Relaxed structures: MgSnIn4S8

In MgSnIn4S8, one In atom in 8 (4-fold site) was replaced by Si or Tl. All runs used one cell of 28 atoms, in which the atoms and the lattice relaxed.

MgSnIn4S8 (R3m), relaxed in r2SCAN+D3(BJ)-ATM+SOC (our DFT code):
{"group": "R3m", "cell": {"a": 7.765, "c": 18.85}, "sites": [["In", "3a", 0, 0, 0.24], ["In", "9b", 0.1701, 0.3403, 0.4537], ["Mg", "3a", 0, 0, 0.9997], ["S", "3a", 0, 0, 0.3772], ["S", "3a", 0, 0, 0.866], ["S", "9b", 0.0076, 0.5038, 0.3797], ["S", "9b", 0.1742, 0.3485, 0.1972], ["Sn", "3a", 0, 0, 0.6251]]}

MgSnIn4S8 (R3m), relaxed in HSE06 (our DFT code):
{"group": "R3m", "cell": {"a": 7.789, "c": 18.916}, "sites": [["In", "3a", 0, 0, 0.2382], ["In", "9b", 0.1706, 0.3412, 0.4536], ["Mg", "3a", 0, 0, 0.0009], ["S", "3a", 0, 0, 0.3763], ["S", "3a", 0, 0, 0.866], ["S", "9b", 0.0079, 0.504, 0.381], ["S", "9b", 0.174, 0.348, 0.1964], ["Sn", "3a", 0, 0, 0.6256]]}

MgSnIn4S8 (R3m), relaxed in HISS (our DFT code):
{"group": "R3m", "cell": {"a": 7.741, "c": 18.831}, "sites": [["In", "3a", 0, 0, 0.2387], ["In", "9b", 0.1708, 0.3415, 0.4539], ["Mg", "3a", 0, 0, 0.0011], ["S", "3a", 0, 0, 0.376], ["S", "3a", 0, 0, 0.866], ["S", "9b", 0.0088, 0.5044, 0.3813], ["S", "9b", 0.1731, 0.3463, 0.1957], ["Sn", "3a", 0, 0, 0.6255]]}

MgSnIn4S8 (R3m), relaxed in LDA (CP2K):
{"group": "R3m", "cell": {"a": 7.723, "c": 18.642}, "sites": [["In", "3a", 0, 0, 0.2413], ["In", "9b", 0.1697, 0.3395, 0.4541], ["Mg", "3a", 0, 0, 0], ["S", "3a", 0, 0, 0.3787], ["S", "3a", 0, 0, 0.8648], ["S", "9b", 0.013, 0.5065, 0.3786], ["S", "9b", 0.1747, 0.3495, 0.1977], ["Sn", "3a", 0, 0, 0.624]]}

Si substituting for In (4-fold site) in MgSnIn4S8 (R3m), 1 in 8, relaxed in r2SCAN (our DFT code):
28
Lattice="-7.7694 0 0 -3.8847 -6.7285 0 0 4.4857 12.5672" pbc="T T T"
Mg -7.769 0 0.072
S -3.885 -2.243 0.504
S -9.595 -5.54 0.745
S -5.944 -5.54 0.745
S -7.769 -2.378 0.745
In -9.657 -3.396 2.205
In -5.881 -3.396 2.205
In -3.885 0.063 2.205
S -3.885 -4.38 3.538
S -5.736 -1.174 3.538
S -2.033 -1.174 3.538
S -7.769 -4.486 3.747
In -7.769 0 4.565
Sn -3.885 -2.243 5.427
Mg -3.885 2.243 6.329
S -9.774 -3.328 7.195
S -5.765 -3.328 7.195
S -3.885 -0.072 7.195
S -7.769 0 7.523
In -9.786 -1.164 8.653
In -5.753 -1.164 8.653
In -7.769 2.329 8.653
S -3.885 -2.243 10.113
S -7.769 -2.451 10.182
S -5.647 1.225 10.182
S -2.122 1.225 10.182
Si -3.885 2.243 10.867
Sn -7.769 0 11.643

Si substituting for In (4-fold site) in MgSnIn4S8 (R3m), 1 in 8, relaxed in PBEsol (our DFT code):
28
Lattice="-7.7508 0 0 -3.8754 -6.7124 0 0 4.4749 12.327" pbc="T T T"
Mg -7.751 0 0.089
S -3.875 -2.237 0.55
S -9.568 -5.524 0.723
S -5.933 -5.524 0.723
S -7.751 -2.376 0.723
In -9.633 -3.388 2.172
In -5.868 -3.388 2.172
In -3.875 0.064 2.172
S -3.875 -4.379 3.524
S -5.73 -1.167 3.524
S -2.02 -1.167 3.524
S -7.751 -4.475 3.677
In -7.751 0 4.518
Sn -3.875 -2.237 5.33
Mg -3.875 2.237 6.211
S -9.759 -3.315 7.024
S -5.743 -3.315 7.024
S -3.875 -0.081 7.024
S -7.751 0 7.258
In -9.754 -1.157 8.483
In -5.747 -1.157 8.483
In -7.751 2.314 8.483
S -3.875 -2.237 9.928
S -7.751 -2.43 9.979
S -5.646 1.215 9.979
S -2.104 1.215 9.979
Si -3.875 2.237 10.661
Sn -7.751 0 11.381

Si substituting for In (4-fold site) in MgSnIn4S8 (R3m), 1 in 8, relaxed in r2SCAN+D3(BJ)-ATM+SOC (our DFT code):
28
Lattice="-7.745 0 0 -3.8725 -6.7074 0 0 4.4716 12.4432" pbc="T T T"
Mg -7.745 0 0.075
S -3.873 -2.236 0.518
S -9.566 -5.523 0.731
S -5.924 -5.523 0.731
S -7.745 -2.369 0.731
In -9.628 -3.385 2.188
In -5.862 -3.385 2.188
In -3.873 0.062 2.188
S -3.873 -4.381 3.524
S -5.73 -1.163 3.524
S -2.015 -1.163 3.524
S -7.745 -4.472 3.716
In -7.745 0 4.544
Sn -3.873 -2.236 5.38
Mg -3.873 2.236 6.264
S -9.739 -3.32 7.114
S -5.751 -3.32 7.114
S -3.873 -0.067 7.114
S -7.745 0 7.385
In -9.752 -1.158 8.565
In -5.738 -1.158 8.565
In -7.745 2.317 8.565
S -3.873 -2.236 10.021
S -7.745 -2.438 10.079
S -5.634 1.219 10.079
S -2.112 1.219 10.079
Si -3.873 2.236 10.756
Sn -7.745 0 11.517

Si substituting for In (4-fold site) in MgSnIn4S8 (R3m), 1 in 8, relaxed in HSE06 (our DFT code):
28
Lattice="-7.7657 0 0 -3.8829 -6.7253 0 0 4.4836 12.6006" pbc="T T T"
Mg -7.766 0 0.066
S -3.883 -2.242 0.498
S -9.588 -5.536 0.754
S -5.943 -5.536 0.754
S -7.766 -2.379 0.754
In -9.648 -3.397 2.204
In -5.883 -3.397 2.204
In -3.883 0.068 2.204
S -3.883 -4.363 3.534
S -5.72 -1.181 3.534
S -2.046 -1.181 3.534
S -7.766 -4.484 3.749
In -7.766 0 4.492
Sn -3.883 -2.242 5.458
Mg -3.883 2.242 6.364
S -9.773 -3.325 7.234
S -5.758 -3.325 7.234
S -3.883 -0.076 7.234
S -7.766 0 7.588
In -9.782 -1.164 8.681
In -5.749 -1.164 8.681
In -7.766 2.329 8.681
S -3.883 -2.242 10.132
S -7.766 -2.454 10.208
S -5.64 1.227 10.208
S -2.126 1.227 10.208
Si -3.883 2.242 10.9
Sn -7.766 0 11.678

Si substituting for In (4-fold site) in MgSnIn4S8 (R3m), 1 in 8, relaxed in HISS (our DFT code):
28
Lattice="-7.7192 0 0 -3.8596 -6.685 0 0 4.4567 12.5832" pbc="T T T"
Mg -7.719 0 0.056
S -3.86 -2.228 0.485
S -9.528 -5.501 0.76
S -5.91 -5.501 0.76
S -7.719 -2.368 0.76
In -9.592 -3.375 2.2
In -5.846 -3.375 2.2
In -3.86 0.065 2.2
S -3.86 -4.335 3.515
S -5.684 -1.175 3.515
S -2.035 -1.175 3.515
S -7.719 -4.457 3.734
In -7.719 0 4.452
Sn -3.86 -2.228 5.465
Mg -3.86 2.228 6.347
S -9.719 -3.302 7.234
S -5.719 -3.302 7.234
S -3.86 -0.081 7.234
S -7.719 0 7.623
In -9.723 -1.157 8.675
In -5.716 -1.157 8.675
In -7.719 2.313 8.675
S -3.86 -2.228 10.107
S -7.719 -2.447 10.187
S -5.6 1.223 10.187
S -2.119 1.223 10.187
Si -3.86 2.228 10.883
Sn -7.719 0 11.679

Si substituting for In (4-fold site) in MgSnIn4S8 (R3m), 1 in 8, relaxed in LDA (CP2K):
28
Lattice="-7.7051 0 0 -3.8525 -6.6728 0 0 4.4485 12.2094" pbc="T T T"
Mg -7.705 0 0.095
S -3.853 -2.224 0.554
S -9.502 -5.486 0.721
S -5.908 -5.486 0.721
S -7.705 -2.373 0.721
In -9.585 -3.363 2.158
In -5.826 -3.363 2.158
In -3.853 0.054 2.158
S -3.853 -4.336 3.53
S -5.681 -1.168 3.53
S -2.024 -1.168 3.53
S -7.705 -4.449 3.626
In -7.705 0 4.523
Sn -3.853 -2.224 5.268
Mg -3.853 2.224 6.146
S -9.736 -3.276 6.912
S -5.674 -3.276 6.912
S -3.853 -0.121 6.912
S -7.705 0 7.192
In -9.69 -1.146 8.414
In -5.72 -1.146 8.414
In -7.705 2.293 8.414
S -3.853 -2.224 9.826
S -7.705 -2.43 9.858
S -5.601 1.215 9.858
S -2.104 1.215 9.858
Si -3.853 2.224 10.567
Sn -7.705 0 11.26

Tl substituting for In (4-fold site) in MgSnIn4S8 (R3m), 1 in 8, relaxed in r2SCAN (our DFT code):
28
Lattice="-7.8248 0 0 -3.9124 -6.7765 0 0 4.5177 12.7866" pbc="T T T"
S -9.609 -5.548 0.688
S -6.041 -5.548 0.688
S -7.825 -2.458 0.688
S -3.912 -2.259 1.326
In -9.729 -3.418 2.361
In -5.921 -3.418 2.361
In -3.912 0.06 2.361
S -7.825 -4.518 3.801
S -3.912 -4.513 3.751
S -5.864 -1.132 3.751
S -1.96 -1.132 3.751
In -7.825 0 4.706
Sn -3.912 -2.259 5.572
Mg -3.912 2.259 6.472
S -7.825 0 7.178
S -9.831 -3.36 7.314
S -5.819 -3.36 7.314
S -3.912 -0.057 7.314
In -9.791 -1.135 8.693
In -5.859 -1.135 8.693
In -7.825 2.27 8.693
S -3.912 -2.259 10.17
S -7.825 -1.965 10.166
S -6.123 0.983 10.166
S -1.702 0.983 10.166
Tl -3.912 2.259 11.309
Sn -7.825 0 11.778
Mg -3.912 -2.259 12.664

Tl substituting for In (4-fold site) in MgSnIn4S8 (R3m), 1 in 8, relaxed in PBEsol (our DFT code):
28
Lattice="-7.7893 0 0 -3.8946 -6.7457 0 0 4.4971 12.6795" pbc="T T T"
S -9.575 -5.528 0.705
S -6.004 -5.528 0.705
S -7.789 -2.436 0.705
S -3.895 -2.249 1.269
In -9.683 -3.404 2.336
In -5.895 -3.404 2.336
In -3.895 0.062 2.336
S -3.895 -4.476 3.719
S -5.823 -1.135 3.719
S -1.966 -1.135 3.719
S -7.789 -4.497 3.775
In -7.789 0 4.661
Sn -3.895 -2.249 5.514
Mg -3.895 2.249 6.405
S -7.789 0 7.134
S -9.791 -3.341 7.245
S -5.788 -3.341 7.245
S -3.895 -0.063 7.245
In -9.749 -1.132 8.619
In -5.829 -1.132 8.619
In -7.789 2.263 8.619
S -3.895 -2.249 10.084
S -7.789 -1.973 10.085
S -6.081 0.986 10.085
S -1.709 0.986 10.085
Tl -3.895 2.249 11.181
Sn -7.789 0 11.702
Mg -3.895 -2.249 12.583

Tl substituting for In (4-fold site) in MgSnIn4S8 (R3m), 1 in 8, relaxed in r2SCAN+D3(BJ)-ATM+SOC (our DFT code):
28
Lattice="-7.7895 0 0 -3.8948 -6.7459 0 0 4.4973 12.7299" pbc="T T T"
S -9.571 -5.526 0.689
S -6.008 -5.526 0.689
S -7.79 -2.44 0.689
S -3.895 -2.249 1.302
In -9.686 -3.403 2.349
In -5.893 -3.403 2.349
In -3.895 0.059 2.349
S -3.895 -4.49 3.736
S -5.836 -1.128 3.736
S -1.953 -1.128 3.736
S -7.79 -4.497 3.791
In -7.79 0 4.688
Sn -3.895 -2.249 5.548
Mg -3.895 2.249 6.427
S -7.79 0 7.151
S -9.782 -3.347 7.277
S -5.797 -3.347 7.277
S -3.895 -0.052 7.277
In -9.749 -1.131 8.654
In -5.83 -1.131 8.654
In -7.79 2.262 8.654
S -3.895 -2.249 10.129
S -7.79 -1.964 10.125
S -6.088 0.982 10.125
S -1.701 0.982 10.125
Tl -3.895 2.249 11.25
Sn -7.79 0 11.734
Mg -3.895 -2.249 12.614

Tl substituting for In (4-fold site) in MgSnIn4S8 (R3m), 1 in 8, relaxed in HSE06 (our DFT code):
28
Lattice="-7.8241 0 0 -3.912 -6.7758 0 0 4.5172 12.7636" pbc="T T T"
S -9.595 -5.54 0.68
S -6.053 -5.54 0.68
S -7.824 -2.472 0.68
S -3.912 -2.259 1.342
In -9.726 -3.419 2.355
In -5.922 -3.419 2.355
In -3.912 0.062 2.355
S -3.912 -4.517 3.733
S -5.868 -1.129 3.733
S -1.956 -1.129 3.733
S -7.824 -4.517 3.783
In -7.824 0 4.69
Sn -3.912 -2.259 5.559
Mg -3.912 2.259 6.483
S -7.824 0 7.163
S -9.834 -3.357 7.312
S -5.814 -3.357 7.312
S -3.912 -0.062 7.312
In -9.788 -1.134 8.68
In -5.86 -1.134 8.68
In -7.824 2.268 8.68
S -3.912 -2.259 10.144
S -7.824 -1.951 10.151
S -6.134 0.975 10.151
S -1.69 0.975 10.151
Tl -3.912 2.259 11.29
Sn -7.824 0 11.757
Mg -3.912 -2.259 12.635

Tl substituting for In (4-fold site) in MgSnIn4S8 (R3m), 1 in 8, relaxed in HISS (our DFT code):
28
Lattice="-7.7783 0 0 -3.8892 -6.7362 0 0 4.4908 12.6973" pbc="T T T"
S -9.533 -5.504 0.674
S -6.024 -5.504 0.674
S -7.778 -2.465 0.674
S -3.889 -2.245 1.343
In -9.672 -3.398 2.343
In -5.885 -3.398 2.343
In -3.889 0.059 2.343
S -3.889 -4.499 3.708
S -5.841 -1.119 3.708
S -1.937 -1.119 3.708
S -7.778 -4.491 3.753
In -7.778 0 4.667
Sn -3.889 -2.245 5.536
Mg -3.889 2.245 6.437
S -7.778 0 7.121
S -9.779 -3.336 7.279
S -5.778 -3.336 7.279
S -3.889 -0.064 7.279
In -9.732 -1.128 8.638
In -5.825 -1.128 8.638
In -7.778 2.255 8.638
S -3.889 -2.245 10.089
S -7.778 -1.932 10.1
S -6.105 0.966 10.1
S -1.673 0.966 10.1
Tl -3.889 2.245 11.231
Sn -7.778 0 11.7
Mg -3.889 -2.245 12.572

Tl substituting for In (4-fold site) in MgSnIn4S8 (R3m), 1 in 8, relaxed in LDA (CP2K):
28
Lattice="-7.7413 0 0 -3.8706 -6.7041 0 0 4.4694 12.5902" pbc="T T T"
S -9.514 -5.493 0.72
S -5.969 -5.493 0.72
S -7.741 -2.423 0.72
S -3.871 -2.235 1.218
In -9.628 -3.38 2.317
In -5.854 -3.38 2.317
In -3.871 0.056 2.317
S -7.741 -4.469 3.736
S -3.871 -4.442 3.691
S -5.782 -1.131 3.691
S -1.959 -1.131 3.691
In -7.741 0 4.631
Sn -3.871 -2.235 5.473
Mg -3.871 2.235 6.334
S -7.741 0 7.096
S -9.745 -3.312 7.188
S -5.737 -3.312 7.188
S -3.871 -0.079 7.188
In -9.691 -1.125 8.563
In -5.792 -1.125 8.563
In -7.741 2.251 8.563
S -3.871 -2.235 10.003
S -7.741 -1.968 10.02
S -6.037 0.984 10.02
S -1.704 0.984 10.02
Tl -3.871 2.235 11.073
Sn -7.741 0 11.639
Mg -3.871 -2.235 12.517
